Tetragonal Mo2Ag2NiAl3 from first principles

Mo2Ag2NiAl3 was derived from W2Ag2CuAl3 (P4mm; itself made from W2CuAl5 by substitution) by replacing W by Mo, then replacing Cu by Ni.

How was it computed?
Structure relaxed by r2SCAN in our DFT code. Relaxed separately: the hybrid HSE06 (our DFT code) and PBEsol (our DFT code).

Computing times, on virtual CPUs of a shared AMD EPYC server
Method | k-points | One run
r2SCAN (our DFT code) | 10×10×5 | 2.5 min on 1 CPU
PBEsol (our DFT code) | 10×10×5 | 93 s on 1 CPU
SCAN (VASP) | 10×10×5 | not given
HSE06 (our DFT code) | 8×8×4 | 1.8 min on 8 CPUs
HISS (our DFT code) | 8×8×4 | 2.3 min on 8 CPUs
PBEsol+DMFT (w2dynamics) | 10×10×4 | not given
One run is the wall time to compute the 8-atom cell from scratch, at fixed geometry with those k-points, plus any analysis of its bands, orbitals and charges, which differs between methods. DMFT's k-points and times are for primitive cells, which can have fewer atoms, and one run covers its bands and all the iterations of its loop.

r2SCAN tends to overstate a metal's moments. HSE06 tends to make a metal's bands too wide and its moments too large, so a GGA is often nearer to measurement. Bulk Mo2Ag2NiAl3 was computed with parallel spins. At its relaxed geometry under PBEsol, one antiparallel start ends within 15 meV per magnetic atom, so the true order is left open. That test may not hold for r2SCAN, which finds much larger moments. The k-mesh alone can make changes of about 3% in the density of states, so its trend here is hardly resolved. A review of the runs doubts the bulk modulus from HSE06 (our DFT code), as the run may have ended in a false, metastable or unconverged electronic or spin state.

Where are the atoms?
The crystal is tetragonal (P4mm). Its primitive cell in POSCAR format:
Mo2Ag2NiAl3
1.0
3.7723 0 0
0 3.7723 0
0 0 8.4496
Al Ni Ag Mo
3 1 2 2
Direct
0 0.5 0.2607
0.5 0 0.2607
0.5 0.5 0.0008
0 0 0.4841
0.5 0 0.7438
0 0.5 0.7438
0 0 0.0156
0.5 0.5 0.4905

What is known of its stability?
At 0 K, PBEsol finds no imaginary vibration at the zone centre. In r2SCAN it is unstable against its elements.

What does the calculation predict?
Method | Formation energy (eV/atom) | Spin moment per atom (μB) | Volume per atom (Å³) | Bulk modulus (GPa)
r2SCAN | 0.077 | 0.21 | 15.03 | 152
HSE06 | 0.098 | 0.23 | 15.07 | 112
PBEsol | 0.079 | 0.12 | 14.77 | 160

It has no band gap in r2SCAN. It has none in HSE06 or HISS either. The force field EAM disagrees on the volume per atom, giving 16.37 Å³. Dynamical mean-field theory (PBEsol+DMFT in w2dynamics; U = 3.2 eV and J = 0.53 eV on Mo d; U = 8.5 eV and J = 0.93 eV on Ni d) describes the paramagnet at 600 K. Such results depend on U and J. The paramagnet is a Fermi liquid. It has a mass enhancement of 1.5 and no large unscreened d moment.